Relaxed structures: GaScO3

One point defect at a time was put into GaScO3: Sc vacancy; Ga-on-Sc antisite; Ga vacancy. The perfect cell has 40 atoms. Its lattice was held, and the atoms relaxed.

A neutral Sc vacancy in GaScO3 (R32), 40-atom cell, spin-polarized, relaxed in PBEsol (VASP):
{"group": "R3", "cell": {"a": 10.307, "c": 13.929}, "sites": [["Ga", "3a", 0, 0, 0.3953], ["Ga", "3a", 0, 0, 0.6046], ["Ga", "9b", 0.0027, 0.4936, 0.6066], ["Ga", "9b", 0.0044, 0.5024, 0.3889], ["O", "9b", 0.005, 0.677, 0.3331], ["O", "9b", 0.0118, 0.176, 0.3344], ["O", "9b", 0.0154, 0.3336, 0.8386], ["O", "9b", 0.0345, 0.808, 0.8321], ["O", "9b", 0.1441, 0.1438, 0.5016], ["O", "9b", 0.1663, 0.4961, 0.669], ["O", "9b", 0.1733, 0.4924, 0.3374], ["O", "9b", 0.1743, 0.6908, 0.8326], ["Sc", "3a", 0, 0, 0.0774], ["Sc", "9b", 0.0025, 0.4975, 0.1078], ["Sc", "9b", 0.0028, 0.5073, 0.8941]]}

A neutral Ga-on-Sc antisite in GaScO3 (R32), 40-atom cell, relaxed in PBEsol (VASP):
{"group": "R3", "cell": {"a": 10.307, "c": 13.929}, "sites": [["Ga", "3a", 0, 0, 0.3945], ["Ga", "3a", 0, 0, 0.6044], ["Ga", "3a", 0, 0, 0.8957], ["Ga", "9b", 0.0031, 0.5028, 0.6043], ["Ga", "9b", 0.1657, 0.3337, 0.7274], ["O", "9b", 0.0012, 0.8553, 0.5001], ["O", "9b", 0.0076, 0.1759, 0.3328], ["O", "9b", 0.0112, 0.6761, 0.3343], ["O", "9b", 0.0199, 0.8402, 0.8384], ["O", "9b", 0.0232, 0.3349, 0.8313], ["O", "9b", 0.1554, 0.0007, 0.9984], ["O", "9b", 0.164, 0.689, 0.8319], ["O", "9b", 0.1664, 0.4911, 0.3331], ["Sc", "3a", 0, 0, 0.1047], ["Sc", "9b", 0.0001, 0.4992, 0.894], ["Sc", "9b", 0.1675, 0.8309, 0.441]]}

A neutral Ga vacancy in GaScO3 (R32), 40-atom cell, spin-polarized, relaxed in PBEsol (VASP):
{"group": "R3", "cell": {"a": 10.307, "c": 13.929}, "sites": [["Ga", "3a", 0, 0, 0.598], ["Ga", "9b", 0.0023, 0.4996, 0.394], ["Ga", "9b", 0.0077, 0.5054, 0.6023], ["O", "9b", 0.0022, 0.3559, 0.4955], ["O", "9b", 0.0038, 0.6614, 0.0021], ["O", "9b", 0.0041, 0.8502, 0.5149], ["O", "9b", 0.0061, 0.2014, 0.3321], ["O", "9b", 0.021, 0.8308, 0.8318], ["O", "9b", 0.1573, 0.0053, 0.9973], ["O", "9b", 0.1684, 0.4915, 0.3355], ["O", "9b", 0.1707, 0.6906, 0.8353], ["Sc", "3a", 0, 0, 0.1034], ["Sc", "3a", 0, 0, 0.8882], ["Sc", "9b", 0.0044, 0.4994, 0.8925], ["Sc", "9b", 0.0139, 0.51, 0.1052]]}
